Relaxed structures from a DFT study of Si on C's site in C (Fd-3m)

They can include metastable forms and reference structures, such as a clean host or a free molecule. Learned potentials proposed many of the starting structures, and made any amorphous part.

A periodic cell (C127Si), relaxed in r2SCAN:
128
Lattice="7.1195 -7.1195 0 7.1195 0 7.1195 0 -7.1195 7.1195" pbc="T T T"
C 4.878 -3.987 1.332
C 3.132 -2.241 1.332
C 6.574 -5.683 1.434
C 1.436 -0.545 1.435
C 3.997 -4.893 2.226
C 2.225 -3.12 2.226
C 7.576 -8.483 2.254
C 5.754 -6.662 2.253
C 6.675 -7.564 3.122
C 4.879 -5.787 3.131
C 8.455 -5.784 3.122
C 3.114 -4.005 3.113
C 6.678 -3.988 3.13
C 1.333 -2.241 3.13
C 4.896 -2.223 3.113
C 3.132 -0.442 3.13
C 7.566 -10.234 4.004
C 5.783 -8.454 4.006
C 9.345 -8.455 4.01
C 4.003 -6.671 4.004
C 7.563 -6.674 4.008
C 2.225 -4.893 3.998
C 5.782 -4.893 4.01
C 4.003 -3.114 4.004
C 6.675 -9.343 4.895
C 4.896 -7.564 4.894
C 8.455 -7.564 4.897
C 3.131 -5.786 4.878
C 6.675 -5.784 4.896
C 10.234 -5.784 4.895
C 1.333 -3.988 4.877
C 4.896 -4.005 4.894
C 8.455 -4.005 4.894
C 3.114 -2.224 4.894
C 6.677 -2.241 4.878
C 4.879 -0.442 4.877
C 7.575 -11.984 5.754
C 5.783 -10.232 5.784
C 9.345 -10.228 5.782
C 4.006 -8.454 5.783
C 7.563 -8.453 5.785
C 11.117 -8.455 5.782
C 2.253 -6.662 5.754
C 5.784 -6.674 5.785
C 9.342 -6.674 5.785
C 4.01 -4.892 5.782
C 7.563 -4.895 5.785
C 5.781 -3.12 5.782
C 1.436 -5.683 6.573
C 6.574 -0.545 6.573
C 6.675 -11.116 6.674
C 4.896 -9.343 6.674
C 8.455 -9.341 6.673
C 3.123 -7.564 6.674
C 6.675 -7.564 6.674
C 10.232 -7.564 6.673
C 4.898 -5.784 6.673
C 8.454 -5.784 6.674
C 12.006 -5.784 6.673
C 3.131 -3.988 6.676
C 6.675 -4.007 6.673
C 10.234 -4.005 6.674
C 4.879 -2.241 6.676
C 8.455 -2.232 6.674
Si 7.562 -13.793 7.564
C 5.753 -11.983 7.574
C 9.373 -11.984 7.551
C 4.004 -10.234 7.566
C 7.563 -10.229 7.564
C 11.123 -10.234 7.561
C 2.254 -8.484 7.576
C 5.784 -8.453 7.563
C 9.342 -8.453 7.564
C 12.873 -8.484 7.552
C 4.008 -6.674 7.564
C 7.563 -6.674 7.563
C 11.118 -6.674 7.564
C 5.784 -4.895 7.564
C 9.342 -4.895 7.563
C 7.563 -3.119 7.564
C 8.454 -11.116 8.453
C 6.675 -9.341 8.454
C 10.234 -9.343 8.453
C 4.898 -7.564 8.454
C 8.454 -7.564 8.453
C 12.007 -7.564 8.454
C 3.123 -5.784 8.454
C 6.675 -5.784 8.453
C 10.232 -5.784 8.454
C 4.896 -4.005 8.453
C 8.455 -4.007 8.454
C 6.675 -2.232 8.454
C 11.125 -12.013 9.344
C 5.782 -10.228 9.345
C 9.343 -10.231 9.343
C 12.903 -10.236 9.344
C 4.009 -8.456 9.345
C 7.564 -8.453 9.343
C 11.12 -8.454 9.343
C 5.784 -6.673 9.342
C 9.342 -6.675 9.343
C 7.563 -4.895 9.342
C 9.373 -13.806 9.373
C 7.551 -11.984 9.374
C 10.234 -11.124 10.233
C 8.455 -9.343 10.233
C 12.015 -9.344 10.233
C 6.674 -7.564 10.23
C 10.234 -7.564 10.233
C 4.896 -5.784 10.233
C 8.455 -5.784 10.23
C 6.675 -4.005 10.233
C 11.123 -13.796 11.124
C 9.344 -12.013 11.126
C 12.903 -12.013 11.121
C 7.561 -10.234 11.123
C 11.123 -10.234 11.123
C 5.782 -8.456 11.117
C 9.343 -8.454 11.121
C 7.563 -6.674 11.118
C 12.015 -11.124 12.013
C 10.235 -9.344 12.013
C 8.454 -7.564 12.005
C 6.675 -5.784 12.005
C 12.873 -13.805 12.873
C 11.121 -12.013 12.903
C 9.343 -10.236 12.903
C 7.551 -8.484 12.873

A periodic cell (C279Si), relaxed in r2SCAN:
280
Lattice="0 -7.1195 10.6792 -7.1195 -10.6792 0 10.6792 0 -7.1195" pbc="T T T"
Si 4.004 -10.234 -6.674
C 9.312 -1.368 -6.687
C 4.895 -7.555 -5.784
C 6.676 -5.781 -5.784
C 8.452 -4.007 -5.784
C 8.445 -0.446 -5.784
C 3.012 -9.241 -5.683
C 2.192 -10.222 -4.862
C 3.992 -8.421 -4.862
C 5.785 -6.671 -4.894
C 7.564 -4.894 -4.893
C 5.782 -3.115 -4.894
C 9.344 -3.118 -4.894
C 7.561 -1.336 -4.894
C 3.114 -11.125 -3.996
C 1.312 -9.344 -3.982
C 4.895 -9.343 -3.995
C 6.674 -7.564 -4.005
C 3.114 -7.541 -3.982
C 4.895 -5.779 -4.002
C 6.675 -4.003 -4.005
C 4.893 -2.225 -4.004
C 8.455 -2.224 -4.005
C 6.672 -0.445 -4.003
C 2.224 -12.014 -3.111
C 0.434 -10.233 -3.103
C 4.005 -10.234 -3.11
C 5.785 -8.453 -3.112
C 2.221 -8.45 -3.104
C 0.444 -6.673 -3.113
C 4.003 -6.663 -3.103
C 7.564 -6.675 -3.116
C 2.225 -4.893 -3.114
C 5.785 -4.892 -3.114
C 4.005 -3.114 -3.114
C 7.565 -3.114 -3.116
C 5.785 -1.337 -3.115
C 3.114 -12.906 -2.222
C -2.221 -11.125 -2.227
C 1.332 -11.125 -2.22
C 4.895 -11.124 -2.221
C -0.449 -9.344 -2.219
C 3.114 -9.343 -2.22
C 1.333 -7.562 -2.22
C 4.894 -7.561 -2.222
C -0.444 -5.784 -2.224
C 3.115 -5.779 -2.219
C 6.673 -5.784 -2.226
C 1.336 -4.007 -2.227
C 4.895 -4.003 -2.224
C 8.454 -4.004 -2.226
C 3.115 -2.224 -2.224
C 6.676 -2.225 -2.225
C 2.224 -13.794 -1.335
C 0.445 -12.015 -1.332
C 4.005 -12.012 -1.336
C -1.335 -10.234 -1.333
C 2.223 -10.234 -1.333
C 5.785 -10.233 -1.334
C -3.105 -8.45 -1.338
C 0.444 -8.453 -1.331
C 4.003 -8.453 -1.333
C 7.564 -8.454 -1.337
C -1.332 -6.673 -1.335
C 2.224 -6.672 -1.331
C 5.783 -6.674 -1.336
C 0.447 -4.896 -1.335
C 4.005 -4.893 -1.333
C 7.564 -4.894 -1.338
C 2.226 -3.117 -1.335
C 5.788 -3.115 -1.335
C 4.009 -1.336 -1.335
C 6.669 -7.564 -0.45
C 8.452 -5.784 -0.45
C 3.114 -14.682 -0.448
C 1.335 -12.904 -0.444
C 4.894 -12.898 -0.45
C -3.995 -11.125 -0.445
C -0.445 -11.124 -0.443
C 3.114 -11.122 -0.445
C -2.221 -9.343 -0.444
C 1.335 -9.343 -0.443
C 4.892 -9.344 -0.445
C -0.444 -7.564 -0.443
C 3.114 -7.564 -0.443
C -3.982 -7.542 -0.445
C -2.219 -5.78 -0.445
C 1.335 -5.784 -0.443
C 4.894 -5.785 -0.445
C -0.444 -4.008 -0.445
C 3.118 -4.008 -0.444
C 6.676 -4.005 -0.446
C 1.336 -2.234 -0.445
C 4.9 -2.227 -0.445
C 0.446 -13.795 0.445
C 4.006 -13.782 0.434
C -1.332 -12.015 0.446
C 2.224 -12.012 0.444
C 5.785 -12.012 0.444
C -3.11 -10.234 0.446
C 0.445 -10.234 0.446
C 4.003 -10.233 0.445
C -1.333 -8.453 0.447
C 2.224 -8.454 0.446
C 5.781 -8.455 0.443
C -4.862 -8.421 0.433
C -3.103 -6.663 0.444
C 0.446 -6.675 0.447
C 4.005 -6.675 0.445
C 7.553 -6.676 0.433
C -1.333 -4.894 0.445
C 2.227 -4.897 0.447
C 5.786 -4.897 0.445
C 9.344 -4.894 0.441
C 0.446 -3.12 0.445
C 4.017 -3.126 0.446
C 2.259 -1.368 0.458
C 1.336 -14.684 1.335
C -3.981 -12.927 1.336
C -0.443 -12.904 1.335
C 3.113 -12.899 1.332
C -2.22 -11.125 1.336
C 1.335 -11.123 1.335
C 4.893 -11.123 1.334
C -3.995 -9.343 1.336
C -0.444 -9.344 1.336
C 3.113 -9.344 1.335
C 6.669 -9.346 1.332
C -2.22 -7.561 1.336
C 1.335 -7.565 1.337
C 4.893 -7.565 1.334
C 8.432 -7.565 1.311
C -0.443 -5.784 1.335
C 3.115 -5.786 1.336
C 6.672 -5.785 1.332
C 10.233 -5.784 1.325
C 1.336 -4.009 1.336
C 4.9 -4.01 1.335
C -0.446 -2.234 1.336
C -5.682 -11.227 1.438
C 4.017 -15.541 2.192
C -1.333 -13.795 2.224
C 2.224 -13.79 2.224
C -3.104 -12.018 2.229
C 0.445 -12.012 2.224
C 4.003 -12.012 2.223
C -1.333 -10.234 2.226
C 2.225 -10.234 2.225
C 5.781 -10.235 2.224
C -3.111 -8.453 2.226
C 0.445 -8.455 2.225
C 4.004 -8.455 2.224
C 7.554 -8.459 2.22
C -1.332 -6.674 2.226
C 2.226 -6.676 2.226
C 5.783 -6.676 2.223
C 9.311 -6.687 2.191
C 0.446 -4.897 2.227
C 4.007 -4.899 2.226
C 7.562 -4.894 2.223
C 2.23 -3.126 2.229
C -6.661 -12.048 2.258
C -4.861 -10.246 2.258
C 1.325 -16.463 3.114
C -0.447 -14.682 3.114
C 3.114 -14.674 3.114
C -5.784 -12.927 3.138
C -2.221 -12.906 3.117
C 1.332 -12.9 3.114
C 4.894 -12.9 3.114
C -3.982 -11.124 3.138
C -0.444 -11.123 3.115
C 3.114 -11.123 3.115
C 6.669 -11.128 3.115
C 8.431 -9.367 3.114
C -2.221 -9.343 3.117
C 1.336 -9.343 3.114
C 4.893 -9.345 3.114
C -0.443 -7.564 3.115
C 3.115 -7.566 3.115
C 6.67 -7.566 3.113
C -2.225 -5.786 3.115
C 1.336 -5.786 3.115
C 4.895 -5.787 3.115
C -0.445 -4.009 3.118
C 3.118 -4.01 3.117
C -1.336 -15.574 4.003
C 2.192 -15.541 4.016
C -3.113 -13.796 4.006
C 0.434 -13.783 4.006
C 4.004 -13.789 4.005
C -4.89 -12.018 4.015
C -1.334 -12.012 4.006
C 2.224 -12.012 4.004
C 5.782 -12.014 4.004
C -3.103 -10.235 4.016
C 0.446 -10.233 4.004
C 4.004 -10.234 4.004
C 7.553 -10.245 4.003
C -1.333 -8.454 4.005
C 2.225 -8.455 4.005
C 5.783 -8.456 4.004
C 0.446 -6.675 4.004
C 4.004 -6.676 4.004
C 7.56 -6.675 4.004
C -1.335 -4.897 4.005
C 2.226 -4.898 4.006
C 0.446 -3.127 4.016
C -0.449 -16.463 4.894
C -2.225 -14.685 4.894
C 1.312 -14.661 4.895
C -4.002 -12.906 4.898
C -0.45 -12.899 4.894
C 3.114 -12.899 4.895
C -2.22 -11.124 4.9
C 1.335 -11.123 4.893
C 4.893 -11.124 4.895
C -4.003 -9.343 4.897
C -0.443 -9.344 4.893
C 3.115 -9.344 4.893
C 6.67 -9.347 4.895
C -2.225 -7.564 4.893
C 1.335 -7.565 4.894
C 4.895 -7.565 4.893
C -0.445 -5.786 4.895
C 3.116 -5.786 4.894
C 1.335 -4.011 4.899
C -3.113 -15.574 5.782
C 0.435 -15.57 5.788
C -4.893 -13.794 5.785
C -1.337 -13.793 5.785
C 2.221 -13.783 5.788
C -3.114 -12.014 5.787
C 0.444 -12.014 5.783
C 4.004 -12.012 5.786
C -1.333 -10.235 5.784
C 2.226 -10.234 5.783
C 0.446 -8.456 5.782
C 4.006 -8.455 5.782
C -1.336 -6.675 5.782
C 2.227 -6.676 5.783
C 5.785 -6.675 5.783
C 0.446 -4.897 5.785
C -2.22 -16.464 6.669
C -4.002 -14.682 6.671
C -0.448 -14.682 6.677
C -2.224 -12.904 6.674
C 1.333 -12.901 6.677
C -4.006 -11.124 6.674
C -0.444 -11.129 6.67
C 3.115 -11.122 6.675
C -2.227 -9.346 6.671
C 1.336 -9.347 6.67
C -0.445 -7.566 6.67
C 3.118 -7.566 6.67
C 1.336 -5.785 6.671
C -3.103 -17.353 7.553
C -4.89 -15.57 7.555
C -1.335 -15.573 7.565
C -3.113 -13.793 7.563
C -1.335 -12.016 7.564
C -3.116 -10.235 7.563
C 0.444 -10.245 7.553
C -1.338 -8.459 7.554
C 2.226 -8.456 7.561
C 0.445 -6.675 7.559
C -3.982 -16.464 8.432
C -5.785 -14.661 8.431
C -0.445 -9.367 8.432
C 1.336 -7.565 8.444
C -2.222 -14.682 8.453
C -4.003 -12.901 8.452
C -2.227 -11.127 8.452
C -4.861 -17.342 9.312
C -4.891 -13.784 9.34
C -3.115 -12.014 9.343
C -1.338 -10.244 9.34
C 0.433 -8.487 9.311
C -5.682 -16.361 10.132
C -0.547 -7.667 10.132

A periodic cell (C127Si), relaxed in HSE06:
128
Lattice="7.1195 -7.1195 0 7.1195 0 7.1195 0 -7.1195 7.1195" pbc="T T T"
C 4.878 -3.987 1.331
C 3.132 -2.241 1.333
C 6.567 -5.677 1.443
C 1.444 -0.553 1.443
C 3.998 -4.892 2.226
C 2.225 -3.12 2.226
C 7.574 -8.485 2.254
C 5.752 -6.664 2.256
C 6.676 -7.564 3.122
C 4.878 -5.786 3.131
C 8.454 -5.784 3.121
C 3.115 -4.005 3.113
C 6.677 -3.987 3.131
C 1.333 -2.241 3.13
C 4.896 -2.224 3.113
C 3.132 -0.443 3.131
C 7.565 -10.234 4.004
C 5.783 -8.454 4.006
C 9.345 -8.456 4.01
C 4.004 -6.673 4.003
C 7.563 -6.673 4.009
C 2.225 -4.892 3.998
C 5.781 -4.892 4.01
C 4.004 -3.114 4.004
C 6.676 -9.343 4.894
C 4.896 -7.564 4.895
C 8.455 -7.565 4.896
C 3.132 -5.786 4.876
C 6.674 -5.783 4.897
C 10.234 -5.785 4.894
C 1.333 -3.987 4.877
C 4.896 -4.005 4.895
C 8.455 -4.005 4.895
C 3.115 -2.224 4.895
C 6.677 -2.241 4.876
C 4.878 -0.442 4.877
C 7.574 -11.983 5.753
C 5.783 -10.23 5.783
C 9.344 -10.228 5.782
C 4.006 -8.454 5.784
C 7.563 -8.453 5.785
C 11.117 -8.456 5.782
C 2.255 -6.662 5.752
C 5.784 -6.674 5.785
C 9.342 -6.674 5.785
C 4.008 -4.893 5.782
C 7.564 -4.895 5.785
C 5.781 -3.119 5.781
C 1.444 -5.676 6.565
C 6.567 -0.553 6.565
C 6.674 -11.116 6.673
C 4.896 -9.343 6.674
C 8.455 -9.341 6.674
C 3.123 -7.564 6.673
C 6.676 -7.564 6.674
C 10.232 -7.564 6.673
C 4.898 -5.783 6.673
C 8.455 -5.784 6.674
C 12.007 -5.783 6.674
C 3.133 -3.987 6.675
C 6.674 -4.007 6.673
C 10.235 -4.005 6.674
C 4.878 -2.242 6.676
C 8.455 -2.232 6.673
Si 7.563 -13.794 7.563
C 5.753 -11.983 7.575
C 9.375 -11.982 7.551
C 4.003 -10.233 7.566
C 7.563 -10.23 7.564
C 11.122 -10.233 7.563
C 2.255 -8.485 7.575
C 5.784 -8.453 7.564
C 9.342 -8.453 7.564
C 12.871 -8.486 7.553
C 4.008 -6.674 7.563
C 7.563 -6.674 7.564
C 11.118 -6.674 7.563
C 5.785 -4.896 7.564
C 9.342 -4.895 7.564
C 7.563 -3.119 7.563
C 8.456 -11.116 8.453
C 6.674 -9.342 8.453
C 10.234 -9.342 8.454
C 4.897 -7.564 8.454
C 8.455 -7.564 8.453
C 12.007 -7.564 8.453
C 3.123 -5.784 8.453
C 6.675 -5.785 8.454
C 10.233 -5.783 8.453
C 4.896 -4.005 8.453
C 8.455 -4.007 8.454
C 6.675 -2.233 8.453
C 11.125 -12.013 9.343
C 5.781 -10.228 9.345
C 9.343 -10.231 9.344
C 12.903 -10.236 9.343
C 4.01 -8.456 9.346
C 7.563 -8.453 9.342
C 11.121 -8.454 9.344
C 5.784 -6.674 9.343
C 9.342 -6.674 9.342
C 7.563 -4.895 9.343
C 9.374 -13.805 9.375
C 7.552 -11.981 9.375
C 10.235 -11.124 10.233
C 8.455 -9.343 10.232
C 12.015 -9.344 10.233
C 6.675 -7.564 10.231
C 10.233 -7.564 10.232
C 4.896 -5.784 10.232
C 8.455 -5.784 10.231
C 6.675 -4.005 10.233
C 11.123 -13.795 11.123
C 9.342 -12.014 11.126
C 12.903 -12.013 11.121
C 7.562 -10.234 11.123
C 11.123 -10.234 11.124
C 5.781 -8.455 11.117
C 9.343 -8.454 11.121
C 7.563 -6.674 11.119
C 12.015 -11.124 12.014
C 10.235 -9.344 12.014
C 8.455 -7.564 12.005
C 6.675 -5.784 12.006
C 12.871 -13.804 12.872
C 11.12 -12.014 12.903
C 9.343 -10.236 12.904
C 7.552 -8.485 12.871

A periodic cell (C127Si), relaxed in DD-RSH-CAM:
128
Lattice="7.1195 -7.1195 0 7.1195 0 7.1195 0 -7.1195 7.1195" pbc="T T T"
C 4.878 -3.987 1.33
C 3.132 -2.24 1.333
C 6.568 -5.678 1.442
C 1.443 -0.552 1.442
C 3.998 -4.892 2.226
C 2.225 -3.12 2.226
C 7.574 -8.485 2.254
C 5.752 -6.664 2.256
C 6.676 -7.564 3.122
C 4.878 -5.786 3.131
C 8.454 -5.784 3.121
C 3.115 -4.005 3.113
C 6.677 -3.987 3.131
C 1.333 -2.241 3.13
C 4.896 -2.224 3.113
C 3.132 -0.443 3.131
C 7.566 -10.234 4.004
C 5.783 -8.454 4.006
C 9.345 -8.456 4.01
C 4.003 -6.673 4.003
C 7.563 -6.673 4.009
C 2.225 -4.892 3.998
C 5.781 -4.892 4.009
C 4.003 -3.114 4.004
C 6.676 -9.343 4.894
C 4.896 -7.564 4.895
C 8.455 -7.565 4.896
C 3.132 -5.787 4.876
C 6.674 -5.783 4.897
C 10.234 -5.785 4.894
C 1.333 -3.988 4.877
C 4.896 -4.005 4.895
C 8.455 -4.005 4.895
C 3.115 -2.224 4.895
C 6.678 -2.241 4.876
C 4.878 -0.442 4.877
C 7.575 -11.983 5.753
C 5.783 -10.231 5.783
C 9.344 -10.228 5.782
C 4.006 -8.454 5.784
C 7.563 -8.453 5.785
C 11.118 -8.456 5.782
C 2.255 -6.662 5.752
C 5.784 -6.674 5.785
C 9.342 -6.674 5.785
C 4.008 -4.893 5.782
C 7.563 -4.895 5.785
C 5.782 -3.119 5.782
C 1.444 -5.677 6.566
C 6.568 -0.552 6.566
C 6.674 -11.116 6.673
C 4.896 -9.344 6.674
C 8.455 -9.341 6.674
C 3.123 -7.564 6.674
C 6.676 -7.564 6.674
C 10.232 -7.564 6.673
C 4.898 -5.783 6.673
C 8.455 -5.784 6.674
C 12.007 -5.784 6.674
C 3.133 -3.987 6.676
C 6.674 -4.007 6.673
C 10.235 -4.005 6.674
C 4.878 -2.242 6.676
C 8.454 -2.231 6.674
Si 7.563 -13.794 7.563
C 5.753 -11.983 7.575
C 9.375 -11.982 7.551
C 4.002 -10.233 7.566
C 7.563 -10.23 7.564
C 11.122 -10.233 7.562
C 2.255 -8.485 7.576
C 5.784 -8.453 7.563
C 9.342 -8.453 7.564
C 12.871 -8.485 7.553
C 4.008 -6.674 7.563
C 7.563 -6.674 7.564
C 11.118 -6.674 7.563
C 5.785 -4.896 7.564
C 9.342 -4.895 7.564
C 7.563 -3.119 7.563
C 8.455 -11.116 8.453
C 6.675 -9.341 8.453
C 10.234 -9.343 8.454
C 4.898 -7.564 8.453
C 8.455 -7.564 8.453
C 12.007 -7.564 8.453
C 3.123 -5.784 8.453
C 6.675 -5.785 8.454
C 10.233 -5.783 8.453
C 4.896 -4.005 8.453
C 8.455 -4.007 8.454
C 6.675 -2.232 8.453
C 11.125 -12.014 9.343
C 5.781 -10.229 9.345
C 9.343 -10.231 9.344
C 12.903 -10.236 9.343
C 4.009 -8.455 9.346
C 7.563 -8.453 9.342
C 11.121 -8.453 9.344
C 5.784 -6.674 9.343
C 9.342 -6.674 9.342
C 7.563 -4.895 9.343
C 9.374 -13.805 9.374
C 7.551 -11.981 9.375
C 10.235 -11.124 10.233
C 8.455 -9.343 10.232
C 12.015 -9.344 10.233
C 6.675 -7.564 10.231
C 10.233 -7.564 10.232
C 4.896 -5.784 10.232
C 8.455 -5.784 10.231
C 6.675 -4.005 10.233
C 11.123 -13.796 11.123
C 9.342 -12.014 11.125
C 12.903 -12.014 11.121
C 7.562 -10.234 11.123
C 11.123 -10.234 11.124
C 5.781 -8.455 11.118
C 9.343 -8.454 11.121
C 7.563 -6.674 11.119
C 12.015 -11.124 12.014
C 10.235 -9.344 12.014
C 8.455 -7.564 12.005
C 6.675 -5.784 12.006
C 12.871 -13.804 12.872
C 11.12 -12.014 12.903
C 9.343 -10.236 12.904
C 7.551 -8.485 12.871
